Crystal record: Pb2GeSi (P3m1)

This crystal was modelled from Sn2GeSi (P3m1; itself made from Ge by substitution) by replacing Sn by Pb.

The geometry is from r2SCAN (our DFT code, 500 eV cutoff) under symmetry constraints. Values from PBEsol (our DFT code) follow a separate relaxation.

Computing times, on virtual CPUs of a shared AMD EPYC server
Method | k-points | One run
r2SCAN (our DFT code) | 10×10×3 | 1.8 min on 1 CPU
r2SCAN (GPAW) | 10×10×3 | not given
PBEsol (our DFT code) | 10×10×3 | 73 s on 1 CPU
r2SCAN+rVV10 (VASP) | 10×10×3 | not given
OFR2 (VASP) | 10×10×3 | not given
HSE06 (our DFT code) | 8×8×3 | 4.2 min on 6 CPUs
One run is the wall time to compute the 8-atom cell from scratch, at fixed geometry with those k-points, plus any analysis of its bands, orbitals and charges, which differs between methods.

The cell's proportions changed by 33% as it relaxed. A machine-learned potential finds that this structure, once disturbed, distorts and gains at least 65 meV per atom. The density of states is a broadened average over interpolated bands, and can be 20% or more from the value at the Fermi level itself.

The crystal is trigonal (P3m1). Its primitive cell in extended XYZ format, in Å:
8
Lattice="4.0006 0 0 -2.0003 3.4646 0 0 0 17.2052" pbc="T T T"
Si 2 1.155 11.747
Si 2 1.155 14.086
Ge 0 0 7.831
Ge 0 0 14.863
Pb 0 0 10.532
Pb 0 0 0.487
Pb 0 2.31 6.322
Pb 0 2.31 2.953

At 0 K, PBEsol finds no imaginary vibration at the zone centre. In r2SCAN it is unstable against its elements.

Method | Formation energy (eV/atom) | Volume per atom (Å³) | Density of states at E_F (states/eV per atom) | Highest phonon at Γ (cm⁻¹)
r2SCAN | 0.326 | 29.81 | 0.38 | n/a
PBEsol | 0.347 | 28.93 | 0.38 | 430

It has no band gap in r2SCAN. It has none in HSE06 either. The machine-learned potential PET-MAD-S 1.6 has no result, as it relaxes the crystal to another structure.